Relaxed structures: Ge2Sn

In Ge2Sn, one Sn atom in 8 (site 2 of 2) was replaced by P or In. All runs used one cell of 24 atoms, in which the atoms and the lattice relaxed.

P substituting for Sn (site 2 of 2) in Ge2Sn (P3m1), 1 in 8, relaxed in PBE (GPAW):
{"group": "P3m1", "cell": {"a": 8.536, "c": 10.425}, "sites": [["Ge", "1a", 0, 0, 0.0217], ["Ge", "1b", "1/3", "2/3", 0.6413], ["Ge", "1c", "2/3", "1/3", 0.3501], ["Ge", "1c", "2/3", "1/3", 0.5905], ["Ge", "3d", 0.002, 0.501, 0.9984], ["Ge", "3d", 0.1586, 0.3171, 0.3387], ["Ge", "3d", 0.1632, 0.3263, 0.5792], ["Ge", "3d", 0.3295, 0.1647, 0.6587], ["P", "1a", 0, 0, 0.258], ["Sn", "1b", "1/3", "2/3", 0.9025], ["Sn", "3d", 0.3294, 0.1647, 0.9168], ["Sn", "3d", 0.5016, 0.0033, 0.2536]]}

In substituting for Sn (site 2 of 2) in Ge2Sn (P3m1), 1 in 8, relaxed in PBE (GPAW):
{"group": "P3m1", "cell": {"a": 8.557, "c": 10.549}, "sites": [["Ge", "1a", 0, 0, 0.001], ["Ge", "1b", "1/3", "2/3", 0.6579], ["Ge", "1c", "2/3", "1/3", 0.343], ["Ge", "1c", "2/3", "1/3", 0.5801], ["Ge", "3d", 0.1642, 0.3284, 0.3466], ["Ge", "3d", 0.1675, 0.3349, 0.5828], ["Ge", "3d", 0.3345, 0.1672, 0.6541], ["Ge", "3d", 0.5006, 0.0011, 0.0022], ["In", "1a", 0, 0, 0.2509], ["Sn", "1b", "1/3", "2/3", 0.9127], ["Sn", "3d", 0.0038, 0.5019, 0.2564], ["Sn", "3d", 0.3322, 0.1661, 0.9094]]}
